Relaxed structures: Ca3WO6

Biaxial strain was applied to Ca3WO6 in the (001) plane. Positive strain is tensile. The atoms and the rest of the lattice relaxed, so that the only stress is the imposed one.

Ca3WO6 (P21/c), relaxed in PBE (VASP):
{"group": "P2_1/c", "cell": {"a": 5.582, "b": 5.865, "c": 9.809, "beta": 124.48}, "sites": [["Ca", "2b", 0.5, 0, 0], ["Ca", "4e", 0.2736, 0.0567, 0.2577], ["O", "4e", 0.1085, 0.0559, 0.7243], ["O", "4e", 0.2405, 0.7253, 0.5731], ["O", "4e", 0.334, 0.1758, 0.55], ["W", "2c", 0, 0, 0.5]]}

Ca3WO6 (P21/c), -0.8% biaxial strain in the (001) plane, relaxed in PBE (VASP):
{"group": "P2_1/c", "cell": {"a": 5.537, "b": 5.818, "c": 9.839, "beta": 124.21}, "sites": [["Ca", "2b", 0.5, 0, 0], ["Ca", "4e", 0.239, 0.0574, 0.2565], ["O", "4e", 0.0949, 0.2235, 0.9271], ["O", "4e", 0.2333, 0.6767, 0.9483], ["O", "4e", 0.3393, 0.0546, 0.7233], ["W", "2c", 0, 0, 0.5]]}

Ca3WO6 (P21/c), +0.8% biaxial strain in the (001) plane, relaxed in PBE (VASP):
{"group": "P2_1/c", "cell": {"a": 5.627, "b": 5.912, "c": 9.779, "beta": 124.7}, "sites": [["Ca", "2b", 0.5, 0, 0], ["Ca", "4e", 0.2731, 0.0561, 0.2586], ["O", "4e", 0.1095, 0.0569, 0.7253], ["O", "4e", 0.24, 0.7269, 0.5733], ["O", "4e", 0.3315, 0.1748, 0.5486], ["W", "2c", 0, 0, 0.5]]}

Ca3WO6 (P21/c), +1.6% biaxial strain in the (001) plane, relaxed in PBE (VASP):
{"group": "P2_1/c", "cell": {"a": 5.671, "b": 5.959, "c": 9.754, "beta": 124.93}, "sites": [["Ca", "2b", 0.5, 0, 0], ["Ca", "4e", 0.2723, 0.0555, 0.2594], ["O", "4e", 0.1105, 0.0577, 0.7262], ["O", "4e", 0.2391, 0.7284, 0.5733], ["O", "4e", 0.3294, 0.1736, 0.5474], ["W", "2c", 0, 0, 0.5]]}

Ca3WO6 (P21/c), +1.6% biaxial strain in the (001) plane, other dimensions held, relaxed in PBE (VASP):
{"group": "P2_1/c", "cell": {"a": 5.671, "b": 5.959, "c": 9.86, "beta": 124.9}, "sites": [["Ca", "2b", 0.5, 0, 0], ["Ca", "4e", 0.2732, 0.0547, 0.2597], ["O", "4e", 0.1105, 0.0577, 0.7245], ["O", "4e", 0.2403, 0.7289, 0.5736], ["O", "4e", 0.3292, 0.1741, 0.5472], ["W", "2c", 0, 0, 0.5]]}
